Crystal record: Co4Nb4Si7 (I4/mmm)

The starting structure is Materials Project mp-984586.

Method
VASP relaxed the atoms and the lattice in PBE, with PBE PAW potentials (Si, Co, Nb_pv), a 520 eV cutoff, Gaussian smearing of 0.1 eV and 6×6×6 k-points along the computed cell's own vectors. The spins are collinear and spin–orbit coupling is left out, so no moment has an orbital part. An atom's moment is the part within a sphere round it, so the atoms' moments needn't add up to the cell's.

Computing times, on virtual CPUs of a shared server
Method | k-points | Work | Runs | Total CPU time
PBE (VASP) | 6×6×6 | 1 cell of 30 atoms, relaxed | 4 | 10 h
A total includes any relaxation, mostly from another method's geometry, and further runs for band edges, spin states, other properties or references, whose cells and meshes can differ.

The PBE formation energy is against the pure elements, each relaxed by the same method, and has no fitted corrections. In a test on known compounds, such values lay typically 0.05 eV per atom from measured enthalpies, and over 0.18 in one case of ten. It doesn't show whether the crystal is stable against other compounds.

Structure
The crystal is tetragonal, I4/mmm (No. 139), with a = 12.580 Å, c = 4.993 Å. These and the sites are of the conventional cell, and the computed one has 30 atoms.

Element | Site | Position | Spin moment in PBE (μB)
Si | 8h | 0.2913, 0.2913, 0 | 0.00
Si | 8j | 0.0943, 1/2, 0 | 0.00
Si | 4e | 0, 0, 0.2493 | 0.00
Si | 8i | 0, 0.2974, 0 | 0.00
Co | 16k | 0.1486, 0.3514, 1/4 | 0.00
Nb | 8j | 0, 0.1912, 1/2 | 0.00
Nb | 8h | 0.1341, 0.1341, 0 | 0.00

Results
Property | Method and value
Net spin moment of the 30-atom cell | PBE gives 0.00 μB
Formation energy | PBE gives −0.686 eV/atom
Volume | PBE gives 13.17 Å³ per atom

In PBE the state given has no atom with a moment of 0.1 μB or more, and no gap or one of under 0.1 eV. Its spins started with sizes of 2.5 μB on Co. The crystal was first relaxed from a start with parallel spins, and two other patterns of signs were then tried at that geometry. Both ended with much the same moments as the first. An order that wasn't tried may lie lower. The relaxation kept the symmetry of the atoms and their starting spins. Any distortions of under 0.02 Å were then averaged out.